Orthorhombic MgCd2Y3Au2Ag from first principles

MgCd2Y3Au2Ag was modelled from Mg3Y3Au2Ag (P-62m) by replacing 66.7% of the Mg by Cd in an ordered pattern, then rearranging the Cd and Mg atoms into a pattern of space group Ama2.

Structure relaxed by r2SCAN in our DFT code. Also run on that structure: the hybrid HSE06 (our DFT code). Relaxed separately: PBEsol (our DFT code).

Computing times, on virtual CPUs of a shared AMD EPYC server
Method | k-points | One run
r2SCAN (our DFT code) | 5×5×4 | 2.8 min on 2 CPUs
r2SCAN (VASP) | 5×5×4 | not given
PBEsol (our DFT code) | 5×5×4 | 3.4 min on 1 CPU
r2SCAN+rVV10 (our DFT code) | 5×5×4 | 1.8 min on 2 CPUs
TM (VASP) | 5×5×4 | not given
HISS (our DFT code) | 5×5×4 | 3.1 min on 16 CPUs
HSE06 (our DFT code) | 5×5×4 | 3 min on 16 CPUs
One run is the wall time to compute the 18-atom cell from scratch, at fixed geometry with those k-points, plus any analysis of its bands, orbitals and charges, which differs between methods.

HSE06 tends to make a metal's bands too wide and its moments too large, so a GGA is often nearer to measurement. The density of states is a broadened average over interpolated bands, and can be 20% or more from the value at the Fermi level itself. The k-mesh alone can make changes of about 3% in the density of states, so its trend here is hardly resolved.

{"space_group": "Ama2 (No. 40)", "abc_angstrom": [7.967, 13.269, 7.715], "angles": [90, 90, 90], "sites": [["Cd", "4b", 0.25, 0.0007, 0.7499], ["Cd", "4b", 0.75, 0.1269, 0.1313], ["Mg", "4b", 0.25, 0.1222, 0.1265], ["Y", "4a", 0, 0, 0.4215], ["Y", "8c", 0.0007, 0.2051, 0.793], ["Ag", "4a", 0, 0, 0.0054], ["Au", "4b", 0.25, 0.1666, 0.4913], ["Au", "4b", 0.25, 0.3282, 0.0054]]}

Property | Method and value
Formation energy (eV/atom) | r2SCAN gives −0.643, PBEsol gives −0.611
Volume per atom (Å³) | r2SCAN gives 22.66, PBEsol gives 21.98
Density of states within 0.4 eV of E_F (states/eV per atom) | r2SCAN gives 0.64, HSE06 gives 0.56, PBEsol gives 0.67

It has no band gap in r2SCAN. It has none in HISS or HSE06 either.

At 0 K, the machine-learned potential PET-MAD-S 1.6 finds no imaginary vibration at the zone centre. In r2SCAN another ordering, of space group Amm2, lies 3 meV/atom lower.